Relaxed structures: NbRh5

The outermost plane of Nb on both faces of a (100) film of NbRh5 was replaced by Mo, Hf or Ta. The film has 24 atoms in its cell. They relaxed, at the in-plane lattice that an earlier step gave it.

A (100) film of NbRh5, about 8 Å thick, relaxed in PBEsol (our DFT code):
24
Lattice="11.4489 0 0 0 3.8372 0 0 0 18.7443" pbc="T T F"
Rh 1.937 0 6.563
Nb 5.724 0 6.605
Rh 9.512 0 6.563
Rh 0 1.919 6.578
Rh 3.868 1.919 6.581
Rh 7.58 1.919 6.581
Nb 0 0 8.295
Rh 3.879 0 8.42
Rh 7.57 0 8.42
Rh 1.926 1.919 8.405
Rh 9.523 1.919 8.405
Rh 5.724 1.919 8.45
Rh 1.846 0 10.324
Rh 9.603 0 10.324
Rh 0 1.919 10.294
Rh 3.798 1.919 10.339
Rh 7.651 1.919 10.339
Nb 5.724 0 10.449
Nb 0 0 12.139
Rh 3.787 0 12.182
Rh 7.662 0 12.182
Rh 1.856 1.919 12.163
Rh 5.724 1.919 12.166
Rh 9.593 1.919 12.163

A (100) film of NbRh5, about 8 Å thick, relaxed in r2SCAN (VASP):
24
Lattice="11.4489 0 0 0 3.8372 0 0 0 18.7443" pbc="T T F"
Rh 1.94 0 6.511
Rh 9.509 0 6.511
Rh 0 1.919 6.531
Rh 3.894 1.919 6.538
Rh 7.555 1.919 6.538
Nb 5.724 0 6.585
Nb 0 0 8.266
Rh 3.884 0 8.424
Rh 7.565 0 8.424
Rh 1.927 1.919 8.385
Rh 9.521 1.919 8.385
Rh 5.724 1.919 8.468
Rh 1.84 0 10.321
Rh 9.609 0 10.321
Rh 0 1.919 10.276
Rh 3.797 1.919 10.359
Rh 7.652 1.919 10.359
Nb 5.724 0 10.479
Nb 0 0 12.159
Rh 3.785 0 12.233
Rh 7.664 0 12.233
Rh 1.83 1.919 12.206
Rh 5.724 1.919 12.213
Rh 9.619 1.919 12.206

A (100) film of NbRh5, about 8 Å thick, relaxed in rev-vdW-DF2 (CP2K):
24
Lattice="11.4489 0 0 0 3.8372 0 0 0 18.7443" pbc="T T F"
Rh 1.933 0 6.487
Nb 5.724 0 6.509
Rh 9.516 0 6.487
Rh 0 1.919 6.509
Rh 3.857 1.919 6.507
Rh 7.592 1.919 6.507
Nb 0 0 8.294
Rh 3.872 0 8.394
Rh 7.577 0 8.394
Rh 1.925 1.919 8.389
Rh 5.724 1.919 8.423
Rh 9.524 1.919 8.389
Rh 0 1.919 10.321
Rh 1.853 0 10.35
Rh 9.596 0 10.35
Rh 3.8 1.919 10.355
Rh 7.649 1.919 10.355
Nb 5.724 0 10.45
Nb 0 0 12.235
Rh 1.868 1.919 12.237
Rh 5.724 1.919 12.235
Rh 9.581 1.919 12.237
Rh 3.792 0 12.257
Rh 7.657 0 12.257

A (100) film of NbRh5, about 8 Å thick, with Mo for the outermost Nb, relaxed in PBEsol (our DFT code):
24
Lattice="11.4489 0 0 0 3.8372 0 0 0 18.6192" pbc="T T F"
Rh 1.962 0 6.478
Rh 9.487 0 6.478
Rh 0 1.919 6.478
Rh 3.961 1.919 6.53
Rh 7.488 1.919 6.53
Mo 5.724 0 6.656
Nb 0 0 8.165
Rh 1.95 1.919 8.301
Rh 9.499 1.919 8.301
Rh 3.882 0 8.391
Rh 7.567 0 8.391
Rh 5.724 1.919 8.433
Rh 1.843 0 10.228
Rh 9.606 0 10.228
Rh 0 1.919 10.186
Rh 3.774 1.919 10.318
Rh 7.675 1.919 10.318
Nb 5.724 0 10.454
Mo 0 0 11.963
Rh 3.763 0 12.142
Rh 7.686 0 12.142
Rh 1.764 1.919 12.089
Rh 5.724 1.919 12.141
Rh 9.685 1.919 12.089

A (100) film of NbRh5, about 8 Å thick, with Mo for the outermost Nb, relaxed in r2SCAN (VASP):
24
Lattice="11.4489 0 0 0 3.8372 0 0 0 18.6192" pbc="T T F"
Rh 1.967 0 6.425
Rh 9.482 0 6.425
Rh 0 1.919 6.425
Rh 4.003 1.919 6.489
Rh 7.446 1.919 6.489
Mo 5.724 0 6.645
Nb 0 0 8.124
Rh 1.955 1.919 8.272
Rh 9.494 1.919 8.272
Rh 3.887 0 8.406
Rh 7.562 0 8.406
Rh 5.724 1.919 8.464
Rh 1.837 0 10.213
Rh 9.612 0 10.213
Rh 0 1.919 10.155
Rh 3.77 1.919 10.347
Rh 7.679 1.919 10.347
Nb 5.724 0 10.495
Mo 0 0 11.974
Rh 1.722 1.919 12.131
Rh 9.727 1.919 12.131
Rh 3.757 0 12.194
Rh 7.692 0 12.194
Rh 5.724 1.919 12.194

A (100) film of NbRh5, about 8 Å thick, with Mo for the outermost Nb, relaxed in rev-vdW-DF2 (CP2K):
24
Lattice="11.4489 0 0 0 3.8372 0 0 0 18.6192" pbc="T T F"
Rh 1.966 0 6.404
Rh 9.483 0 6.404
Rh 0 1.919 6.407
Rh 3.944 1.919 6.459
Rh 7.505 1.919 6.459
Mo 5.724 0 6.561
Nb 0 0 8.158
Rh 1.944 1.919 8.285
Rh 9.505 1.919 8.285
Rh 3.874 0 8.371
Rh 7.575 0 8.371
Rh 5.724 1.919 8.406
Rh 1.85 0 10.248
Rh 9.599 0 10.248
Rh 0 1.919 10.214
Rh 3.78 1.919 10.334
Rh 7.669 1.919 10.334
Nb 5.724 0 10.461
Mo 0 0 12.058
Rh 3.759 0 12.215
Rh 7.69 0 12.215
Rh 1.781 1.919 12.161
Rh 5.724 1.919 12.212
Rh 9.668 1.919 12.161

A (100) film of NbRh5, about 8 Å thick, with Hf for the outermost Nb, relaxed in PBEsol (our DFT code):
24
Lattice="11.4489 0 0 0 3.8372 0 0 0 18.6192" pbc="T T F"
Hf 5.724 0 6.374
Rh 1.898 0 6.53
Rh 9.551 0 6.53
Rh 3.772 1.919 6.5
Rh 7.677 1.919 6.5
Rh 0 1.919 6.553
Nb 0 0 8.319
Rh 3.861 0 8.32
Rh 7.588 0 8.32
Rh 5.724 1.919 8.342
Rh 1.903 1.919 8.388
Rh 9.545 1.919 8.388
Rh 3.821 1.919 10.232
Rh 7.628 1.919 10.232
Rh 1.864 0 10.299
Nb 5.724 0 10.3
Rh 9.585 0 10.299
Rh 0 1.919 10.278
Rh 3.826 0 12.089
Rh 7.623 0 12.089
Rh 1.953 1.919 12.119
Rh 5.724 1.919 12.066
Rh 9.496 1.919 12.119
Hf 0 0 12.245

A (100) film of NbRh5, about 8 Å thick, with Hf for the outermost Nb, relaxed in r2SCAN (VASP):
24
Lattice="11.4489 0 0 0 3.8372 0 0 0 18.6192" pbc="T T F"
Hf 5.724 0 6.365
Rh 1.9 0 6.481
Rh 9.549 0 6.481
Rh 0 1.919 6.512
Rh 3.792 1.919 6.457
Rh 7.657 1.919 6.457
Nb 0 0 8.295
Rh 3.869 0 8.316
Rh 7.58 0 8.316
Rh 5.724 1.919 8.35
Rh 1.904 1.919 8.372
Rh 9.545 1.919 8.372
Rh 3.82 1.919 10.247
Rh 7.629 1.919 10.247
Rh 1.856 0 10.304
Nb 5.724 0 10.324
Rh 9.593 0 10.304
Rh 0 1.919 10.27
Rh 3.824 0 12.138
Rh 7.625 0 12.138
Rh 5.724 1.919 12.107
Rh 1.932 1.919 12.162
Rh 9.517 1.919 12.162
Hf 0 0 12.254

A (100) film of NbRh5, about 8 Å thick, with Hf for the outermost Nb, relaxed in rev-vdW-DF2 (CP2K):
24
Lattice="11.4489 0 0 0 3.8372 0 0 0 18.6192" pbc="T T F"
Hf 5.724 0 6.306
Rh 1.899 0 6.45
Rh 9.55 0 6.45
Rh 3.781 1.919 6.426
Rh 7.668 1.919 6.426
Rh 0 1.919 6.477
Nb 0 0 8.303
Rh 3.857 0 8.297
Rh 7.592 0 8.297
Rh 5.724 1.919 8.328
Rh 1.908 1.919 8.363
Rh 9.541 1.919 8.363
Rh 1.868 0 10.322
Nb 5.724 0 10.317
Rh 9.581 0 10.322
Rh 0 1.919 10.292
Rh 3.817 1.919 10.257
Rh 7.632 1.919 10.257
Rh 5.724 1.919 12.142
Rh 3.825 0 12.169
Rh 7.624 0 12.169
Rh 1.943 1.919 12.193
Rh 9.506 1.919 12.193
Hf 0 0 12.313

A (100) film of NbRh5, about 8 Å thick, with Ta for the outermost Nb, relaxed in PBEsol (our DFT code):
24
Lattice="11.4489 0 0 0 3.8372 0 0 0 18.6192" pbc="T T F"
Rh 1.933 0 6.497
Rh 9.516 0 6.497
Rh 0 1.919 6.513
Rh 3.903 1.919 6.498
Rh 7.546 1.919 6.498
Ta 5.724 0 6.572
Nb 0 0 8.226
Rh 1.935 1.919 8.327
Rh 9.514 1.919 8.327
Rh 3.872 0 8.365
Rh 7.577 0 8.365
Rh 5.724 1.919 8.414
Rh 0 1.919 10.206
Rh 1.852 0 10.254
Rh 9.597 0 10.254
Rh 3.79 1.919 10.292
Rh 7.659 1.919 10.292
Nb 5.724 0 10.393
Ta 0 0 12.047
Rh 3.792 0 12.122
Rh 7.657 0 12.122
Rh 1.821 1.919 12.122
Rh 5.724 1.919 12.106
Rh 9.628 1.919 12.122

A (100) film of NbRh5, about 8 Å thick, with Ta for the outermost Nb, relaxed in r2SCAN (VASP):
24
Lattice="11.4489 0 0 0 3.8372 0 0 0 18.6192" pbc="T T F"
Rh 1.934 0 6.447
Rh 9.514 0 6.447
Rh 0 1.919 6.466
Rh 3.938 1.919 6.452
Rh 7.511 1.919 6.452
Ta 5.724 0 6.559
Nb 0 0 8.196
Rh 1.939 1.919 8.303
Rh 9.51 1.919 8.303
Rh 3.878 0 8.374
Rh 7.571 0 8.374
Rh 5.724 1.919 8.437
Rh 1.847 0 10.245
Rh 9.602 0 10.245
Rh 0 1.919 10.182
Rh 3.786 1.919 10.316
Rh 7.663 1.919 10.316
Nb 5.724 0 10.423
Ta 0 0 12.06
Rh 3.79 0 12.172
Rh 7.659 0 12.172
Rh 1.786 1.919 12.167
Rh 5.724 1.919 12.153
Rh 9.663 1.919 12.167

A (100) film of NbRh5, about 8 Å thick, with Ta for the outermost Nb, relaxed in rev-vdW-DF2 (CP2K):
24
Lattice="11.4489 0 0 0 3.8372 0 0 0 18.6192" pbc="T T F"
Rh 1.936 0 6.42
Rh 9.513 0 6.42
Rh 0 1.919 6.437
Rh 3.908 1.919 6.423
Rh 7.541 1.919 6.423
Ta 5.724 0 6.509
Nb 0 0 8.211
Rh 3.867 0 8.342
Rh 7.582 0 8.342
Rh 1.936 1.919 8.306
Rh 9.513 1.919 8.306
Rh 5.724 1.919 8.398
Rh 0 1.919 10.221
Rh 1.857 0 10.277
Rh 9.592 0 10.277
Rh 3.789 1.919 10.313
Rh 7.66 1.919 10.313
Nb 5.724 0 10.408
Ta 0 0 12.11
Rh 3.788 0 12.199
Rh 7.661 0 12.199
Rh 1.817 1.919 12.196
Rh 5.724 1.919 12.183
Rh 9.632 1.919 12.196
